Relaxed structures: TiWCP

Biaxial strain was applied to TiWCP in the (10-10) plane. Positive strain is tensile. The atoms and the rest of the lattice relaxed, so that the only stress is the imposed one.

TiWCP (R3m), +1.2% biaxial strain in the (10-10) plane, relaxed in PBEsol:
{"group": "Cm", "cell": {"a": 5.382, "b": 3.171, "c": 6.197, "beta": 106.99}, "sites": [["C", "2a", 0.4995, 0.5, 0.9976], ["P", "2a", 0.4959, 0, 0.4909], ["Ti", "2a", 0.2732, 0, 0.8175], ["W", "2a", 0.2313, 0.5, 0.194]]}

TiWCP (R3m), +2.4% biaxial strain in the (10-10) plane, relaxed in PBEsol:
{"group": "Cm", "cell": {"a": 5.339, "b": 3.209, "c": 6.26, "beta": 106.66}, "sites": [["C", "2a", 0.0005, 0, 0.9984], ["P", "2a", 0.4934, 0, 0.4887], ["Ti", "2a", 0.2756, 0, 0.8193], ["W", "2a", 0.2306, 0.5, 0.1935]]}

TiWCP (R3m), +3.6% biaxial strain in the (10-10) plane, relaxed in PBEsol:
{"group": "Cm", "cell": {"a": 5.298, "b": 3.246, "c": 6.317, "beta": 106.17}, "sites": [["C", "2a", 0.0018, 0, 0.9994], ["P", "2a", 0.4896, 0, 0.4862], ["Ti", "2a", 0.2792, 0, 0.8214], ["W", "2a", 0.2294, 0.5, 0.193]]}

TiWCP (R3m), +3.6% biaxial strain in the (10-10) plane, other dimensions held, relaxed in PBEsol:
{"group": "Cm", "cell": {"a": 5.427, "b": 3.246, "c": 6.331, "beta": 106.6}, "sites": [["C", "2a", 0.0013, 0, 0.0002], ["P", "2a", 0.4912, 0, 0.484], ["Ti", "2a", 0.2773, 0, 0.8233], ["W", "2a", 0.2303, 0.5, 0.1924]]}
